Ag2CuInS4 (Ama2)

This crystal was built from Ag2CuInS4 (I-4) by rearranging the Cu and Ag atoms into a pattern of space group Ama2.

Method
The geometry is from r2SCAN (VASP, 500 eV cutoff) under symmetry constraints. Single-point runs followed with the hybrid HSE06 (VASP). Values from PBEsol (VASP) and the machine-learned potential PET-OMat-S follow a separate relaxation.

Computing times, on virtual CPUs of a shared AMD EPYC server
Method | k-points | One run
r2SCAN (VASP) | 5×5×4 | not given
r2SCAN (GPAW) | 5×5×4 | 14 min on 8 CPUs
PBEsol (VASP) | 5×5×4 | not given
HSE06 (VASP) | 6×6×4 | not given
PET-OMat-S | n/a | under 1 s on 1 CPU
PBEsol+DMFT (w2dynamics) | 6×6×4 | not given
One run is the wall time to compute the 16-atom cell from scratch, at fixed geometry with those k-points, plus any analysis of its bands, orbitals and charges, which differs between methods. HSE06 (VASP) takes its exact exchange from every second k-point along each axis. DMFT's k-points and times are for primitive cells, which can have fewer atoms, and one run covers its bands and all the iterations of its loop.

The formation energy's elemental references include the S8 molecule. HSE06 tends to make a metal's bands too wide and its moments too large, so a GGA is often nearer to measurement. The density of states is a broadened average over interpolated bands, and can be 20% or more from the value at the Fermi level itself. The k-mesh alone can make changes of about 3% in the density of states, so its trend here is hardly resolved.

Structure
data_Ag2CuInS4
_symmetry_space_group_name_H-M 'Ama2'
_symmetry_Int_Tables_number 40
_cell_length_a 7.926
_cell_length_b 8.064
_cell_length_c 10.955
_cell_angle_alpha 90
_cell_angle_beta 90
_cell_angle_gamma 90
loop_
_atom_site_label
_atom_site_fract_x
_atom_site_fract_y
_atom_site_fract_z
S1 0.001 0.2716 0.0981
S2 0.25 0.0154 0.8622
S3 0.25 0.0123 0.369
Cu1 0 0 0.478
Ag1 0 0 0.9956
Ag2 0.75 0.2337 0.2313
In1 0.25 0.2639 0.2352

Properties
Property | r2SCAN | HSE06 | PBEsol | PET-OMat-S
Formation energy (eV/atom) | −0.302 | n/a | −0.214 | −0.212
Volume per atom (Å³) | 21.88 | n/a | 21.27 | 22.45
Bulk modulus (GPa) | n/a | n/a | n/a | 60
Density of states within 0.4 eV of E_F (states/eV per atom) | 0.64 | 0.52 | 0.61 | n/a

It has no band gap in r2SCAN, and the states at the Fermi level are mainly S p, Ag d and Cu d. It has none in HSE06 either. Dynamical mean-field theory (PBEsol+DMFT in w2dynamics; U = 9.4 eV and J = 0.98 eV on Cu d; a static U of 3 eV on S p) describes the paramagnet at 600 K. Such results depend on U and J, and some true Mott insulators stay metals. The paramagnet is a Fermi liquid. It has a mass enhancement of 1.0 and no large unscreened d moment.

Stability
At 0 K, PET-OMat-S finds no imaginary vibration in a supercell of 64 atoms. In r2SCAN another ordering, of space group Fmm2, lies 15 meV/atom lower.